Crystal record: Ca2Mg3CdSb4 (Cm)

This crystal was modelled from CaMg2Sb2 (P-3m1) by replacing 25% of the Mg by Cd in an ordered pattern.

How was it computed?
VASP relaxed the cell in PBEsol, with PBE PAW potentials (Mg, Ca_sv, Cd, Sb), a 450 eV cutoff, Gaussian smearing of 0.02 eV. That geometry also served for the hybrid HSE06@PBE (GPAW).

Computing times, on virtual CPUs of a shared Intel Xeon server
Method | k-points | One run
PBEsol (VASP) | 5×5×5 | not given
HSE06@PBE (GPAW) | 3×3×3 | 5.9 min on 8 CPUs
One run is the wall time to compute the 10-atom cell from scratch, at fixed geometry with those k-points, plus any analysis of its bands, orbitals and charges, which differs between methods.

Spin-orbit coupling is left out of the properties listed below, though the crystal holds Sb. The thermal expansion is from quasi-harmonic theory to first order, for the perfect crystal. Against 85 measured crystals, PBEsol's mean coefficient was typically 8% off in insulators and 12% in metals, mostly too low, and one time in ten a quarter off or more. The phonons were computed in supercells, with k-meshes of their own. The learned potential's expansion is only a rough guide: typically 10% off PBEsol's, and at times a third or more.

Where are the atoms?
The crystal is monoclinic (Cm). Its primitive cell in fractional coordinates:
a, b, c = 4.643, 8.021, 8.789 Å; α, β, γ = 62.92°, 105.32°, 90°
Cd 0.3141 0.352 0.6282
Mg 0.8155 0.8523 0.6309
Mg 0.6848 0.6464 0.3696
Mg 0.185 0.1501 0.3701
Ca 0.9987 0.005 0.9974
Ca 0.5013 0.4946 0.0026
Sb 0.8802 0.4554 0.7603
Sb 0.3807 0.9505 0.7613
Sb 0.1179 0.5494 0.2358
Sb 0.6218 0.0443 0.2436

What does the calculation predict?
Property | Method and value
Band gap (eV) | PBEsol gives 0.56, HSE06@PBE gives 1.17
Formation energy (eV/atom) | PBEsol gives −0.656
Volume per atom (Å³) | PBEsol gives 27.83
Mean linear thermal expansion coefficient at 300 K (10⁻⁶/K) | PBEsol gives 14.2

In PBEsol the gap is indirect; the valence edge is mainly Sb p.

What is known of its stability?
At 0 K, PBEsol finds no imaginary vibration at the zone centre. Its PBEsol energy of mixing from CaMg2Sb2 and CaCd2Sb2 in the P-3m1 structure is −5 meV/atom.